Relaxed structures: Na5InO4

In Na5InO4, one O atom in 16 (site 1 of 2) was replaced by F or S. All runs used one cell of 40 atoms, in which the atoms and the lattice relaxed.

Na5InO4 (Pmmn), relaxed in r2SCAN:
{"group": "Pmmn", "origin": 2, "cell": {"a": 7.364, "b": 7.573, "c": 5.453}, "sites": [["In", "2b", 0.25, 0.75, 0.2206], ["Na", "2a", 0.25, 0.25, 0.8035], ["Na", "8g", 0.0102, 0.5554, 0.7443], ["O", "4e", 0.25, 0.5166, 0.0172], ["O", "4f", 0.0118, 0.75, 0.4216]]}

Na5InO4 (Pmmn), relaxed in r2SCAN+D3(BJ):
{"group": "Pmmn", "origin": 2, "cell": {"a": 7.317, "b": 7.525, "c": 5.42}, "sites": [["In", "2b", 0.25, 0.75, 0.2208], ["Na", "2a", 0.25, 0.25, 0.8034], ["Na", "8g", 0.01, 0.5556, 0.7444], ["O", "4e", 0.25, 0.5157, 0.0168], ["O", "4f", 0.0109, 0.75, 0.4225]]}

F substituting for O (site 1 of 2) in Na5InO4 (Pmmn), 1 in 16, relaxed in r2SCAN:
40
Lattice="-7.3975 -0.0107 -5.4695 7.3975 -0.0107 -5.4695 0 -7.6425 -5.4845" pbc="T T T"
Na 0 -7.656 -15.344
Na -2.029 -6.169 -12.404
Na 2.029 -6.169 -12.404
In 0 -3.72 -12.267
O 0 -2.044 -11.062
F 0 -5.698 -10.994
O -3.696 -5.871 -10.859
O 3.696 -5.871 -10.859
Na -5.633 -5.343 -9.578
Na 5.633 -5.343 -9.578
Na -1.863 -5.307 -9.514
Na 1.863 -5.307 -9.514
Na -1.772 -2.335 -9.543
Na 1.772 -2.335 -9.543
O -1.947 -7.619 -8.65
O 1.947 -7.619 -8.65
O -1.935 -0.02 -8.638
O 1.935 -0.02 -8.638
O -5.614 -3.893 -7.774
O 5.614 -3.893 -7.774
O -1.753 -3.824 -7.787
O 1.753 -3.824 -7.787
Na -1.903 -6.147 -6.871
Na 1.903 -6.147 -6.871
Na -1.906 -1.502 -6.869
Na 1.906 -1.502 -6.869
Na -5.42 -1.44 -6.859
Na 5.42 -1.44 -6.859
In 0 -3.824 -6.673
Na -3.675 -3.814 -6.539
Na 3.675 -3.814 -6.539
O 0 -5.61 -5.579
O 0 -2.062 -5.534
O -3.694 -1.79 -5.377
O 3.694 -1.79 -5.377
Na 0 -0.105 -4.292
In -3.704 -0.014 -4.271
In 3.704 -0.014 -4.271
Na -1.819 -2.372 -4.085
Na 1.819 -2.372 -4.085

F substituting for O (site 1 of 2) in Na5InO4 (Pmmn), 1 in 16, relaxed in PBEsol:
40
Lattice="-7.3971 -0.011 -5.4853 7.3971 -0.011 -5.4853 0 -7.6779 -5.5007" pbc="T T T"
Na 0 -7.695 -15.396
Na -2.039 -6.203 -12.443
Na 2.039 -6.203 -12.443
In 0 -3.732 -12.315
O 0 -2.065 -11.098
F 0 -5.704 -11.036
O -3.696 -5.902 -10.888
O 3.696 -5.902 -10.888
Na -5.636 -5.367 -9.609
Na 5.636 -5.367 -9.609
Na -1.773 -2.352 -9.569
Na 1.773 -2.352 -9.569
Na -1.868 -5.328 -9.54
Na 1.868 -5.328 -9.54
O -1.946 -7.652 -8.672
O 1.946 -7.652 -8.672
O -1.932 -0.022 -8.664
O 1.932 -0.022 -8.664
O -5.61 -3.92 -7.797
O 5.61 -3.92 -7.797
O -1.755 -3.841 -7.809
O 1.755 -3.841 -7.809
Na -1.903 -6.177 -6.891
Na 1.903 -6.177 -6.891
Na -1.904 -1.503 -6.887
Na 1.904 -1.503 -6.887
Na -5.414 -1.435 -6.876
Na 5.414 -1.435 -6.876
In 0 -3.842 -6.693
Na -3.674 -3.83 -6.551
Na 3.674 -3.83 -6.551
O 0 -5.635 -5.602
O 0 -2.076 -5.551
O -3.693 -1.796 -5.388
O 3.693 -1.796 -5.388
Na 0 -0.107 -4.305
In -3.703 -0.015 -4.282
In 3.703 -0.015 -4.282
Na -1.819 -2.39 -4.097
Na 1.819 -2.39 -4.097

F substituting for O (site 1 of 2) in Na5InO4 (Pmmn), 1 in 16, relaxed in r2SCAN+D3(BJ):
40
Lattice="-7.35 -0.011 -5.4352 7.35 -0.011 -5.4352 0 -7.5947 -5.4506" pbc="T T T"
Na 0 -7.607 -15.25
Na -2.004 -6.133 -12.322
Na 2.004 -6.133 -12.322
In 0 -3.7 -12.184
O 0 -2.019 -10.992
F 0 -5.689 -10.93
O -3.67 -5.827 -10.794
O 3.67 -5.827 -10.794
Na -5.594 -5.306 -9.516
Na -1.845 -5.272 -9.458
Na 1.845 -5.272 -9.458
Na 5.594 -5.306 -9.516
Na -1.761 -2.322 -9.483
Na 1.761 -2.322 -9.483
O -1.928 -7.572 -8.592
O 1.928 -7.572 -8.592
O -1.916 -0.019 -8.578
O 1.916 -0.019 -8.578
O -5.572 -3.865 -7.73
O 5.572 -3.865 -7.73
O -1.748 -3.801 -7.743
O 1.748 -3.801 -7.743
Na -1.893 -6.111 -6.829
Na 1.893 -6.111 -6.829
Na -1.894 -1.491 -6.826
Na 1.894 -1.491 -6.826
Na -5.387 -1.433 -6.818
Na 5.387 -1.433 -6.818
In 0 -3.8 -6.633
Na -3.652 -3.791 -6.498
Na 3.652 -3.791 -6.498
O 0 -5.58 -5.542
O 0 -2.039 -5.5
O -3.67 -1.786 -5.345
O 3.67 -1.786 -5.345
Na 0 -0.104 -4.269
In -3.68 -0.014 -4.243
In 3.68 -0.014 -4.243
Na -1.806 -2.358 -4.059
Na 1.806 -2.358 -4.059

S substituting for O (site 1 of 2) in Na5InO4 (Pmmn), 1 in 16, relaxed in r2SCAN:
40
Lattice="-7.4778 0.043 -5.5105 7.4778 0.043 -5.5105 0 -7.5707 -5.4501" pbc="T T T"
Na -2.258 -6.002 -12.514
Na 2.258 -6.002 -12.514
In 0 -3.622 -12.378
O 0 -1.893 -11.212
S 0 -5.724 -11.116
O -3.845 -5.745 -10.856
O 3.845 -5.745 -10.856
Na 0 0.073 -9.967
Na -5.762 -5.229 -9.585
Na 5.762 -5.229 -9.585
Na -1.746 -2.247 -9.615
Na 1.746 -2.247 -9.615
Na -2.033 -5.203 -9.458
Na 2.033 -5.203 -9.458
O -1.943 0.045 -8.748
O 1.943 0.045 -8.748
O -2.08 -7.542 -8.575
O 2.08 -7.542 -8.575
O -5.654 -3.705 -7.854
O 5.654 -3.705 -7.854
O -1.761 -3.696 -7.775
O 1.761 -3.696 -7.775
Na -5.45 -1.436 -6.919
Na 5.45 -1.436 -6.919
Na -1.832 -1.334 -6.867
Na 1.832 -1.334 -6.867
Na -1.881 -6.091 -6.829
Na 1.881 -6.091 -6.829
In 0 -3.751 -6.683
Na -3.693 -3.704 -6.567
Na 3.693 -3.704 -6.567
O 0 -5.542 -5.59
O 0 -2.058 -5.471
O -3.726 -1.727 -5.428
O 3.726 -1.727 -5.428
In -3.775 0.027 -4.319
In 3.775 0.027 -4.319
Na -1.895 -2.329 -4.124
Na 1.895 -2.329 -4.124
Na 0 -0.198 -4.039

S substituting for O (site 1 of 2) in Na5InO4 (Pmmn), 1 in 16, relaxed in PBEsol:
40
Lattice="-7.4727 0.0444 -5.5225 7.4727 0.0444 -5.5225 0 -7.6062 -5.4603" pbc="T T T"
Na -2.252 -6.042 -12.532
Na 2.252 -6.042 -12.532
In 0 -3.632 -12.401
O 0 -1.898 -11.237
S 0 -5.73 -11.139
O -3.841 -5.777 -10.875
O 3.841 -5.777 -10.875
Na 0 0.076 -9.993
Na -5.757 -5.246 -9.601
Na 5.757 -5.246 -9.601
Na -1.744 -2.261 -9.637
Na 1.744 -2.261 -9.637
Na -2.029 -5.226 -9.477
Na 2.029 -5.226 -9.477
O -1.939 0.045 -8.764
O 1.939 0.045 -8.764
O -2.073 -7.574 -8.595
O 2.073 -7.574 -8.595
O -5.649 -3.719 -7.87
O 5.649 -3.719 -7.87
O -1.763 -3.712 -7.792
O 1.763 -3.712 -7.792
Na -5.445 -1.434 -6.935
Na 5.445 -1.434 -6.935
Na -1.836 -1.344 -6.885
Na 1.836 -1.344 -6.885
Na -1.879 -6.125 -6.839
Na 1.879 -6.125 -6.839
In 0 -3.768 -6.698
Na -3.693 -3.721 -6.574
Na 3.693 -3.721 -6.574
O 0 -5.561 -5.602
O 0 -2.063 -5.496
O -3.723 -1.732 -5.436
O 3.723 -1.732 -5.436
In -3.772 0.026 -4.327
In 3.772 0.026 -4.327
Na -1.888 -2.343 -4.134
Na 1.888 -2.343 -4.134
Na 0 -0.186 -4.069

S substituting for O (site 1 of 2) in Na5InO4 (Pmmn), 1 in 16, relaxed in r2SCAN+D3(BJ):
40
Lattice="-7.4344 0.0372 -5.4749 7.4344 0.0372 -5.4749 0 -7.5136 -5.4224" pbc="T T T"
Na -2.276 -5.951 -12.458
Na 2.276 -5.951 -12.458
In 0 -3.633 -12.292
S 0 -5.772 -11.1
O 0 -1.909 -11.126
O -3.822 -5.681 -10.79
O 3.822 -5.681 -10.79
Na 0 0.055 -9.904
In -3.749 -7.481 -9.715
In 3.749 -7.481 -9.715
Na -5.737 -5.195 -9.527
Na 5.737 -5.195 -9.527
Na -1.748 -2.234 -9.547
Na 1.748 -2.234 -9.547
Na -1.992 -5.169 -9.422
Na 1.992 -5.169 -9.422
O -1.927 0.039 -8.693
O 1.927 0.039 -8.693
O -2.064 -7.487 -8.516
O 2.064 -7.487 -8.516
O -5.612 -3.688 -7.801
O 5.612 -3.688 -7.801
O -1.751 -3.677 -7.741
O 1.751 -3.677 -7.741
Na -5.426 -1.436 -6.868
Na 5.426 -1.436 -6.868
Na -1.875 -6.041 -6.792
Na 1.875 -6.041 -6.792
Na -1.799 -1.298 -6.81
Na 1.799 -1.298 -6.81
In 0 -3.728 -6.645
Na -3.662 -3.669 -6.531
Na 3.662 -3.669 -6.531
O 0 -5.518 -5.562
O 0 -2.053 -5.418
O -3.698 -1.713 -5.401
O 3.698 -1.713 -5.401
Na -1.894 -2.322 -4.096
Na 1.894 -2.322 -4.096
Na 0 -0.222 -3.979
